Relaxed structures: PbSO3

Shear strain was applied to PbSO3 between [010] and [100]. The strain is the decrease of the right angle between them, in hundredths of a radian. Only the atoms relaxed in the strained cells.

PbSO3 (P21/m), relaxed in LAK (VASP):
{"group": "P2_1/m", "cell": {"a": 4.523, "b": 5.361, "c": 6.424, "beta": 106.24}, "sites": [["O", "2e", 0.2645, 0.75, 0.8676], ["O", "4f", 0.1961, 0.025, 0.3259], ["Pb", "2e", 0.3566, 0.25, 0.7203], ["S", "2e", 0.0856, 0.25, 0.1754]]}

PbSO3 (P21/m), +1.2% shear strain between [010] and [100], relaxed in r2SCAN (VASP):
{"group": "P-1", "cell": {"a": 4.506, "b": 5.341, "c": 6.353, "alpha": 89.81, "beta": 74.04, "gamma": 89.31}, "sites": [["O", "2i", 0.196, 0.0236, 0.6755], ["O", "2i", 0.2001, 0.4747, 0.6744], ["O", "2i", 0.2637, 0.744, 0.1328], ["Pb", "2i", 0.3555, 0.2531, 0.2783], ["S", "2i", 0.0871, 0.25, 0.8267]]}

PbSO3 (P21/m), +1.2% shear strain between [010] and [100], relaxed in PBEsol (Quantum ESPRESSO):
{"group": "P-1", "cell": {"a": 4.48, "b": 5.323, "c": 6.309, "alpha": 89.81, "beta": 74.22, "gamma": 89.31}, "sites": [["O", "2i", 0.1953, 0.0213, 0.6759], ["O", "2i", 0.1996, 0.4771, 0.6743], ["O", "2i", 0.2689, 0.7435, 0.1304], ["Pb", "2i", 0.3518, 0.2535, 0.2768], ["S", "2i", 0.0867, 0.2502, 0.829]]}

PbSO3 (P21/m), +1.2% shear strain between [010] and [100], relaxed in LAK (VASP):
{"group": "P-1", "cell": {"a": 4.523, "b": 5.361, "c": 6.425, "alpha": 89.81, "beta": 73.74, "gamma": 89.31}, "sites": [["O", "2i", 0.1943, 0.0239, 0.6745], ["O", "2i", 0.198, 0.4738, 0.6737], ["O", "2i", 0.2644, 0.7448, 0.1322], ["Pb", "2i", 0.3566, 0.2529, 0.2797], ["S", "2i", 0.0857, 0.2495, 0.8245]]}

PbSO3 (P21/m), +2.4% shear strain between [010] and [100], relaxed in r2SCAN (VASP):
{"group": "P-1", "cell": {"a": 4.507, "b": 5.341, "c": 6.353, "alpha": 89.62, "beta": 74.04, "gamma": 88.62}, "sites": [["O", "2i", 0.1942, 0.023, 0.6761], ["O", "2i", 0.2019, 0.474, 0.6739], ["O", "2i", 0.2634, 0.7383, 0.1323], ["Pb", "2i", 0.3555, 0.2559, 0.2782], ["S", "2i", 0.0875, 0.2501, 0.8268]]}

PbSO3 (P21/m), +2.4% shear strain between [010] and [100], relaxed in PBEsol (Quantum ESPRESSO):
{"group": "P-1", "cell": {"a": 4.48, "b": 5.324, "c": 6.309, "alpha": 89.63, "beta": 74.22, "gamma": 88.62}, "sites": [["O", "2i", 0.1933, 0.0207, 0.6768], ["O", "2i", 0.2017, 0.4763, 0.6735], ["O", "2i", 0.2686, 0.737, 0.13], ["Pb", "2i", 0.3518, 0.2568, 0.2768], ["S", "2i", 0.0872, 0.2504, 0.8291]]}

PbSO3 (P21/m), +2.4% shear strain between [010] and [100], relaxed in LAK (VASP):
{"group": "P-1", "cell": {"a": 4.524, "b": 5.362, "c": 6.425, "alpha": 89.62, "beta": 73.74, "gamma": 88.62}, "sites": [["O", "2i", 0.1926, 0.0228, 0.6748], ["O", "2i", 0.1997, 0.4727, 0.6734], ["O", "2i", 0.2642, 0.7398, 0.1318], ["Pb", "2i", 0.3567, 0.2556, 0.2796], ["S", "2i", 0.0861, 0.2491, 0.8246]]}

PbSO3 (P21/m), +3.6% shear strain between [010] and [100], relaxed in r2SCAN (VASP):
{"group": "P-1", "cell": {"a": 4.507, "b": 5.342, "c": 6.353, "alpha": 89.44, "beta": 74.04, "gamma": 87.94}, "sites": [["O", "2i", 0.1926, 0.0223, 0.6763], ["O", "2i", 0.2035, 0.473, 0.6737], ["O", "2i", 0.2629, 0.7333, 0.1317], ["Pb", "2i", 0.3559, 0.2585, 0.278], ["S", "2i", 0.0882, 0.2497, 0.8268]]}

PbSO3 (P21/m), +3.6% shear strain between [010] and [100], relaxed in PBEsol (Quantum ESPRESSO):
{"group": "P-1", "cell": {"a": 4.48, "b": 5.324, "c": 6.309, "alpha": 89.44, "beta": 74.22, "gamma": 87.94}, "sites": [["O", "2i", 0.1921, 0.0199, 0.677], ["O", "2i", 0.2032, 0.4753, 0.6734], ["O", "2i", 0.268, 0.7326, 0.1294], ["Pb", "2i", 0.3511, 0.2587, 0.2766], ["S", "2i", 0.088, 0.25, 0.8291]]}

PbSO3 (P21/m), +3.6% shear strain between [010] and [100], relaxed in LAK (VASP):
{"group": "P-1", "cell": {"a": 4.524, "b": 5.362, "c": 6.425, "alpha": 89.43, "beta": 73.74, "gamma": 87.94}, "sites": [["O", "2i", 0.1909, 0.0219, 0.6753], ["O", "2i", 0.2018, 0.4714, 0.6731], ["O", "2i", 0.2635, 0.7346, 0.131], ["Pb", "2i", 0.3569, 0.2582, 0.2794], ["S", "2i", 0.087, 0.2487, 0.8247]]}
